Crystal record: RbLi2Sb (Amm2)

RbLi2Sb was modelled from CsLi2Sb (Cm) by replacing Cs by Rb.

How was it computed?
Structure relaxed by PBEsol in the program VASP. Also run on that structure: LMBJ (VASP). Relaxed separately: the hybrid HSE06 (VASP) and the machine-learned potential SevenNet-0.

Computing times, on virtual CPUs of a shared Intel Xeon server
Method | k-points | One run
PBEsol (VASP) | 7×7×4 | 35 s on 1 CPU
LMBJ (VASP) | 7×7×4 | 1.7 min on 1 CPU
r2SCAN (VASP) | 7×7×4 | 2.2 min on 1 CPU
HSE06 (VASP) | 4×4×3 | 3 min on 2 CPUs
CAM-B3LYP (VASP) | 4×4×3 | 1.9 min on 6 CPUs
SevenNet-0 | n/a | under 1 s on 1 CPU
One run is the wall time to compute the 4-atom cell from scratch, at fixed geometry with those k-points, plus any analysis of its bands, orbitals and charges, which differs between methods. Semilocal runs correct the energies, forces and stresses of HSE06 (VASP) and CAM-B3LYP (VASP) for a coarse k-mesh, and a single run's time leaves them out.

A machine-learned potential finds that this structure, once disturbed, distorts and gains at least 27 meV per atom. The relaxed crystal lies within 0.1 Å of the higher symmetry P-6m2. In a test of crystals so near a higher symmetry, about one in twenty had stopped over 1 meV per atom short of its minimum. Spin-orbit coupling is left out of the properties listed below, though the crystal holds Sb. LMBJ is a local form of the modified Becke-Johnson model potential for band gaps. The HSE06 k-mesh is coarse, which can put its gap about 0.05 eV off.

Where are the atoms?
The crystal is orthorhombic (Amm2). Its primitive cell in extended XYZ format, in Å:
4
Lattice="4.1058 -2.3725 0.0259 4.1058 2.3725 0.0259 -0.0393 0 6.2395" pbc="T T T"
Li 0.05 0 3.113
Li 2.785 0 3.131
Sb 5.522 0 3.148
Rb -0.015 0 6.233

What does the calculation predict?
Band gap (eV): PBEsol gives 0.62, HSE06 gives 1.15, LMBJ gives 1.80
Formation energy (eV/atom): PBEsol gives −0.526, HSE06 gives −0.615, SevenNet-0 gives −0.521
Volume per atom (Å³): PBEsol gives 30.39, HSE06 gives 31.06, SevenNet-0 gives 30.09
Bulk modulus (GPa): SevenNet-0 gives 20
Harmonic-mean electron mass (m_e): PBEsol gives 0.195, HSE06 gives 0.235, LMBJ gives 0.321
Highest TO phonon at Γ (cm⁻¹): PBEsol gives 420, SevenNet-0 gives 451

In PBEsol the gap is nearly direct; the valence edge is mainly Sb p; the conduction edge is mainly Sb s and Rb s. CAM-B3LYP typically makes a semiconductor's gap 2.5 eV too wide. The hybrid CAM-B3LYP in the program VASP disagrees on the band gap, giving 3.44 eV.

What is known of its stability?
At 0 K, PBEsol finds a vibration that is very soft or unstable.